Relaxed structures: CrCo3

Films of CrCo3 with (0001) faces were cut to different thicknesses. Each has the bulk's composition, and bare surfaces. The in-plane lattice was held at the bulk's, and all atoms relaxed.

The (0001) surface of CrCo3 (P63/mmc), 3.9 Å film, spin-polarized, relaxed in PBEsol (doubtful):
8
Lattice="4.904 0 0 -2.452 4.247 0 0 0 14.9542" pbc="T T F"
Co 1.234 0.712 6.526
Co 3.67 0.712 6.526
Co 2.452 2.822 6.526
Cr 0 2.831 6.584
Co 0 1.425 8.429
Cr 2.452 1.416 8.371
Co -1.218 3.535 8.429
Co 1.218 3.535 8.429

The (0001) surface of CrCo3 (P63/mmc), 5.9 Å film, spin-polarized, relaxed in PBEsol (doubtful):
12
Lattice="4.904 0 0 -2.452 4.247 0 0 0 16.9084" pbc="T T F"
Co 1.239 0.715 6.526
Co 3.665 0.715 6.526
Cr 0 2.831 6.544
Co 2.452 2.816 6.526
Co 0 1.403 8.454
Cr 2.452 1.416 8.454
Co -1.237 3.546 8.454
Co 1.237 3.546 8.454
Co 1.239 0.715 10.382
Co 3.665 0.715 10.382
Cr 0 2.831 10.364
Co 2.452 2.816 10.382

The (0001) surface of CrCo3 (P63/mmc), 7.8 Å film, spin-polarized, relaxed in PBEsol (doubtful):
16
Lattice="4.904 0 0 -2.452 4.247 0 0 0 18.8626" pbc="T T F"
Co 1.241 0.717 6.514
Co 3.663 0.717 6.514
Cr 0 2.831 6.537
Co 2.452 2.814 6.514
Co 0 1.41 8.447
Cr 2.452 1.416 8.427
Co -1.231 3.542 8.447
Co 1.231 3.542 8.447
Co 1.221 0.705 10.415
Co 3.683 0.705 10.415
Cr 0 2.831 10.436
Co 2.452 2.837 10.415
Co 0 1.433 12.348
Cr 2.452 1.416 12.326
Co -1.211 3.53 12.348
Co 1.211 3.53 12.348
